Relaxed structures: Ba3V2O8

In Ba3V2O8, one Ba atom in 6 (6-fold site) was replaced by Na or Rb. All runs used one cell of 26 atoms, in which the atoms and the lattice relaxed.

Ba3V2O8 (R-3m), relaxed in r2SCAN+rVV10:
{"group": "R-3m", "cell": {"a": 5.75, "c": 21.287}, "sites": [["Ba", "3a", 0, 0, 0], ["Ba", "6c", 0, 0, 0.205], ["O", "6c", 0, 0, 0.3274], ["O", "18h", 0.0097, 0.5049, 0.2321], ["V", "6c", 0, 0, 0.4072]]}

Na substituting for Ba (6-fold site) in Ba3V2O8 (R-3m), 1 in 6, spin-polarized, relaxed in r2SCAN:
{"group": "R-3m", "cell": {"a": 5.782, "c": 42.499}, "sites": [["Ba", "3b", 0, 0, 0.5], ["Ba", "6c", 0, 0, 0.1017], ["Ba", "6c", 0, 0, 0.3969], ["Na", "3a", 0, 0, 0], ["O", "6c", 0, 0, 0.1637], ["O", "6c", 0, 0, 0.3368], ["O", "18h", 0.0112, 0.5056, 0.884], ["O", "18h", 0.0118, 0.5059, 0.3835], ["V", "6c", 0, 0, 0.2036], ["V", "6c", 0, 0, 0.2967]]}

Na substituting for Ba (6-fold site) in Ba3V2O8 (R-3m), 1 in 6, spin-polarized, relaxed in PBEsol:
{"group": "R-3m", "cell": {"a": 5.732, "c": 42.164}, "sites": [["Ba", "3b", 0, 0, 0.5], ["Ba", "6c", 0, 0, 0.1016], ["Ba", "6c", 0, 0, 0.3969], ["Na", "3a", 0, 0, 0], ["O", "6c", 0, 0, 0.1633], ["O", "6c", 0, 0, 0.3369], ["O", "18h", 0.0084, 0.5042, 0.884], ["O", "18h", 0.0092, 0.5046, 0.384], ["V", "6c", 0, 0, 0.2036], ["V", "6c", 0, 0, 0.2965]]}

Na substituting for Ba (6-fold site) in Ba3V2O8 (R-3m), 1 in 6, spin-polarized, relaxed in r2SCAN+rVV10:
{"group": "R-3m", "cell": {"a": 5.739, "c": 42.386}, "sites": [["Ba", "3b", 0, 0, 0.5], ["Ba", "6c", 0, 0, 0.1016], ["Ba", "6c", 0, 0, 0.397], ["Na", "3a", 0, 0, 0], ["O", "6c", 0, 0, 0.1635], ["O", "6c", 0, 0, 0.3371], ["O", "18h", 0.0097, 0.5048, 0.8841], ["O", "18h", 0.0099, 0.5049, 0.3834], ["V", "6c", 0, 0, 0.2036], ["V", "6c", 0, 0, 0.2969]]}

Rb substituting for Ba (6-fold site) in Ba3V2O8 (R-3m), 1 in 6, spin-polarized, relaxed in r2SCAN:
{"group": "R-3m", "cell": {"a": 5.815, "c": 42.935}, "sites": [["Ba", "3b", 0, 0, 0.5], ["Ba", "6c", 0, 0, 0.1031], ["Ba", "6c", 0, 0, 0.397], ["O", "6c", 0, 0, 0.164], ["O", "6c", 0, 0, 0.3344], ["O", "18h", 0.0117, 0.5059, 0.8835], ["O", "18h", 0.0164, 0.5082, 0.3863], ["Rb", "3a", 0, 0, 0], ["V", "6c", 0, 0, 0.2036], ["V", "6c", 0, 0, 0.2942]]}

Rb substituting for Ba (6-fold site) in Ba3V2O8 (R-3m), 1 in 6, spin-polarized, relaxed in PBEsol:
{"group": "R-3m", "cell": {"a": 5.765, "c": 42.542}, "sites": [["Ba", "3b", 0, 0, 0.5], ["Ba", "6c", 0, 0, 0.1028], ["Ba", "6c", 0, 0, 0.397], ["O", "6c", 0, 0, 0.1637], ["O", "6c", 0, 0, 0.3347], ["O", "18h", 0.0089, 0.5044, 0.8836], ["O", "18h", 0.0136, 0.5068, 0.3866], ["Rb", "3a", 0, 0, 0], ["V", "6c", 0, 0, 0.2036], ["V", "6c", 0, 0, 0.2942]]}

Rb substituting for Ba (6-fold site) in Ba3V2O8 (R-3m), 1 in 6, spin-polarized, relaxed in r2SCAN+rVV10:
{"group": "R-3m", "cell": {"a": 5.772, "c": 42.808}, "sites": [["Ba", "3b", 0, 0, 0.5], ["Ba", "6c", 0, 0, 0.103], ["Ba", "6c", 0, 0, 0.3971], ["O", "6c", 0, 0, 0.1639], ["O", "6c", 0, 0, 0.3347], ["O", "18h", 0.0101, 0.505, 0.8836], ["O", "18h", 0.0146, 0.5073, 0.3863], ["Rb", "3a", 0, 0, 0], ["V", "6c", 0, 0, 0.2036], ["V", "6c", 0, 0, 0.2944]]}
